Relaxed structures: As2SO2

The S and O atoms of As2SO2 were arranged in different patterns on the sites that they share. All patterns used one cell of 10 atoms with 6 of these sites, and the atoms and the lattice relaxed.

As2SO2 (P1), relaxed in HSE06+D3 (VASP):
10
Lattice="-2.2326 4.9981 -0.0467 -2.2297 -2.7654 4.5798 4.4698 2.2334 4.5402" pbc="T T T"
As -2.149 0.641 2.997
As 0.085 5.64 2.954
O 0.906 1.748 3.056
S -1.147 3.934 3.772
O -1.329 1.121 4.533
O 0.905 6.12 4.49
As -4.383 2.227 4.587
As 0.083 2.227 4.591
O 0.909 3.981 7.592
S 1.089 1.169 8.355

As2SO2 (P1), relaxed in rev-vdW-DF2 (VASP) (doubtful: it relaxed to a cell whose proportions differ from the given one's by over 8%):
10
Lattice="-2.1584 5.1091 0.0006 -2.1587 -2.7875 4.3394 4.3163 2.3215 4.3393" pbc="T T T"
As -2.033 0.661 2.828
O 0.858 1.814 2.81
As 0.125 5.77 2.829
S -1.182 4.054 3.626
O -1.301 1.184 4.442
As -4.191 2.337 4.425
As 0.126 2.337 4.424
O 0.858 6.293 4.443
O 0.857 4.135 7.15
S 0.976 1.266 7.965

As2SO2 (started in P1), relaxed in r2SCAN+D3(BJ) (VASP):
{"group": "C2", "cell": {"a": 10.07, "b": 4.338, "c": 4.922, "beta": 117.25}, "sites": [["As", "4c", 0.2101, 0.2313, 0.1821], ["O", "4c", 0.179, 0.4073, 0.8231], ["S", "2a", 0, 0.9393, 0]]}

As2SO2 (P1), P1 order with 67% unlike pairs, relaxed in HSE06+D3 (VASP):
10
Lattice="-2.3988 4.5427 -0.0146 -2.0049 -2.3247 4.5096 5.2591 2.2185 5.3177" pbc="T T T"
S 1.26 1.796 2.951
As -1.876 0.465 3.167
As 0.557 5.008 3.564
O -0.415 3.809 4.476
O -1.338 1.336 4.647
As 0.206 2.174 4.936
O 3.493 1.336 5.058
As 5.037 2.174 5.347
S 1.688 4.014 7.857
O 2.411 1.484 9.396

As2SO2 (P1), P1 order with 67% unlike pairs, relaxed in rev-vdW-DF2 (VASP) (doubtful: it relaxed to a cell whose proportions differ from the given one's by over 8%):
10
Lattice="-2.293 4.5834 -0.0463 -1.9659 -2.4022 4.3903 5.1553 2.2701 5.1632" pbc="T T T"
S 1.264 1.821 2.748
As -1.769 0.395 3.057
As 0.645 5.023 3.42
O -0.425 3.847 4.334
O -1.308 1.319 4.581
As 0.265 2.196 4.817
O 3.399 1.364 4.991
As 4.972 2.24 5.226
S 1.712 4.046 7.502
O 2.317 1.489 9.134

As2SO2 (P1), P1 order with 67% unlike pairs, relaxed in r2SCAN+D3(BJ) (VASP):
10
Lattice="-2.3489 4.5362 -0.0081 -1.9837 -2.3263 4.3457 5.2113 2.2548 5.1458" pbc="T T T"
S 1.258 1.808 2.777
As -1.829 0.452 3.04
As 0.594 5.01 3.436
O -0.402 3.824 4.357
O -1.328 1.357 4.521
As 0.236 2.179 4.799
O 3.444 1.38 4.925
As 5.008 2.201 5.203
S 1.697 4.04 7.519
O 2.386 1.52 9.107

As2SO2 (P1), P1 order with 67% unlike pairs, relaxed in LDA (SIESTA):
10
Lattice="-2.1542 4.4884 -0.0414 -1.933 -2.3948 4.1143 5.0679 2.3414 4.8793" pbc="T T T"
S 1.249 1.807 2.452
As -1.653 0.344 2.853
As 0.77 4.956 3.214
O -0.346 3.827 4.146
O -1.287 1.35 4.358
As 0.351 2.148 4.575
O 3.29 1.474 4.761
As 4.929 2.272 4.978
S 1.74 4.024 6.928
O 2.299 1.556 8.663

As2SO2 (P1), P1 order with 56% unlike pairs, relaxed in HSE06+D3 (VASP):
10
Lattice="-2.2268 4.5379 0.5826 -2.9795 -2.2975 5.2052 4.1457 2.3732 4.6234" pbc="T T T"
As 1.568 0.89 3.056
O 0.158 1.864 3.51
As -2.598 0.403 3.974
O -1.239 3.906 4.386
O 0.399 5.861 5.038
As -0.164 2.665 5.096
As 1.98 6.655 5.121
S -1.796 1.328 5.879
S -0.247 4.075 8.202
O 0.615 1.496 9.477

As2SO2 (P1), P1 order with 56% unlike pairs, relaxed in rev-vdW-DF2 (VASP):
10
Lattice="-2.0228 4.4946 0.7405 -3.1266 -2.2874 5.0946 3.9154 2.6156 4.3871" pbc="T T T"
As 1.268 1.086 2.814
O -0.124 2.135 3.293
As -2.446 0.287 3.994
O 2.371 1.548 4.212
O -1.424 4.115 4.45
O -3.358 -0.974 4.992
As -0.23 2.852 5.002
As 2.064 6.619 5.035
S -1.79 1.433 5.907
S -0.418 4.163 7.909

As2SO2 (P1), P1 order with 56% unlike pairs, relaxed in r2SCAN+D3(BJ) (VASP):
10
Lattice="-2.0744 4.4656 0.7077 -3.1108 -2.2705 5.1177 3.9491 2.5329 4.4113" pbc="T T T"
As 1.313 1.035 2.86
O -0.056 2.065 3.34
As -2.52 0.307 3.995
O -1.387 4.037 4.424
O 0.336 5.96 4.932
O -3.398 -0.951 4.967
As -0.234 2.786 5.001
As 2.01 6.554 5.031
S -1.796 1.4 5.866
S -0.434 4.074 7.973

As2SO2 (P1), P1 order with 44% unlike pairs, relaxed in HSE06+D3 (VASP):
10
Lattice="-2.5974 4.6886 -0.014 -2.4861 -2.5187 5.0803 4.321 1.7506 4.5002" pbc="T T T"
As -2.805 0.992 3.246
As -0.485 4.898 3.192
O -0.752 3.145 3.445
O 0.426 0.732 3.557
As -0.246 1.949 4.688
O -1.853 1.182 4.779
As -2.315 -1.93 5.083
S 0.495 5.393 5.181
O 0.158 3.83 8.074
S 0.406 0.87 8.448

As2SO2 (P1), P1 order with 44% unlike pairs, relaxed in rev-vdW-DF2 (VASP):
10
Lattice="-2.6708 4.6958 -0.1221 -2.4163 -2.5612 4.9067 4.2792 1.5629 4.2748" pbc="T T T"
As -0.514 4.757 2.87
As -2.826 1.008 3.045
O -0.699 2.947 3.053
O 0.392 0.474 3.376
As -0.192 1.842 4.435
O -1.866 1.152 4.632
S 0.386 5.247 4.945
As -2.288 -1.839 4.993
O 0.087 3.702 7.633
S 0.313 0.662 8.056

As2SO2 (P1), P1 order with 44% unlike pairs, relaxed in r2SCAN+D3(BJ) (VASP):
10
Lattice="-2.5737 4.7125 -0.0399 -2.4081 -2.5295 4.9097 4.2308 1.7062 4.3455" pbc="T T T"
As -0.461 4.869 3.03
As -2.736 1.007 3.092
O -0.746 3.114 3.285
O 0.409 0.68 3.413
As -0.212 1.934 4.545
O -1.835 1.19 4.668
As -2.242 -1.892 4.93
S 0.475 5.381 5.048
O 0.133 3.811 7.736
S 0.361 0.825 8.113

As2SO2 (P1), P1 order with 44% unlike pairs, relaxed in LDA (SIESTA) (doubtful: it relaxed to a cell whose proportions differ from the given one's by over 8%):
10
Lattice="-2.7011 4.5992 -0.19 -2.3176 -2.5142 4.7307 4.1272 1.3439 4.0389" pbc="T T T"
As -0.557 4.557 2.58
O -0.722 2.708 2.695
As -2.81 1.017 2.876
O 0.336 0.268 3.15
As -0.138 1.728 4.15
O -1.834 1.089 4.475
S 0.215 4.963 4.721
As -2.203 -1.705 4.925
O -0.043 3.511 7.236
S 0.177 0.461 7.733
